Sc3InO4Cl2Br2 (Fmm2)

This crystal was built from Sc2O2ClBr (Pmm2) by replacing 25% of the Sc by In in an ordered pattern.

Structure relaxed by r2SCAN+D3(BJ) in our DFT code. Relaxed separately: the hybrid HSE06+D3(BJ) (our DFT code) and rVV10 (our DFT code).

Computing times, on virtual CPUs of a shared AMD EPYC server
Method | k-points | One run
r2SCAN+D3(BJ) (our DFT code) | 5×5×5 | 96 s on 1 CPU
rVV10 (our DFT code) | 5×5×5 | 60 s on 1 CPU
r2SCAN+rVV10 (VASP) | 5×5×5 | not given
SCAN+rVV10 (VASP) | 5×5×5 | not given
HSE06+D3(BJ) (our DFT code) | 3×3×3 | 2 min on 1 CPU
One run is the wall time to compute the 12-atom cell from scratch, at fixed geometry with those k-points, plus any analysis of its bands, orbitals and charges, which differs between methods. Semilocal runs correct the energies, forces and stresses of HSE06+D3(BJ) (our DFT code) for a coarse k-mesh, and a single run's time leaves them out.

The formation energy's elemental references include the Br2 molecule. HSE06+D3(BJ) (our DFT code): In tests on layered crystals, this functional made a layer's own lattice about 1% too small, and put the layers about 3% too close. The HSE06+D3(BJ) k-mesh is coarse, which can put its gap about 0.05 eV off.

The crystal is orthorhombic (Fmm2). Its primitive cell in extended XYZ format, in Å:
12
Lattice="-3.5341 3.9592 0 -3.5341 -3.9592 0 3.5341 0 8.406" pbc="T T T"
O -3.534 -1.975 0.659
O -3.534 1.975 0.659
O -5.251 0 1.277
O -1.817 0 1.277
Cl 1.73 0 6.587
Cl -1.73 0 6.587
In -3.534 0 8.291
Sc -3.534 0 0.07
Sc -1.767 -1.98 1.887
Sc -1.767 1.98 1.887
Br -3.534 -1.987 3.861
Br -3.534 1.987 3.861

In has 2 Cl at 2.48 and 4 O at 2.13 to 2.29 Å.

Property | r2SCAN+D3(BJ) | HSE06+D3(BJ) | rVV10
Band gap (eV) | 3.16 | 4.02 | 2.28
Formation energy (eV/atom) | −2.829 | −2.745 | −2.672
Volume per atom (Å³) | 19.60 | 19.09 | 19.94
Bulk modulus (GPa) | n/a | 42 | 39
Harmonic-mean electron mass (m_e) | 0.778 | 0.672 | 0.660
Shear modulus (GPa) | n/a | 27 | 24

In r2SCAN+D3(BJ) the gap is indirect; the valence edge is mainly Br p; the conduction edge is mainly Sc d and In s.

At 0 K, r2SCAN+D3(BJ) finds no imaginary vibration at the zone centre. Its r2SCAN+D3(BJ) energy of mixing from Sc2O2ClBr and In2O2ClBr in the Pmm2 structure is +19 meV/atom.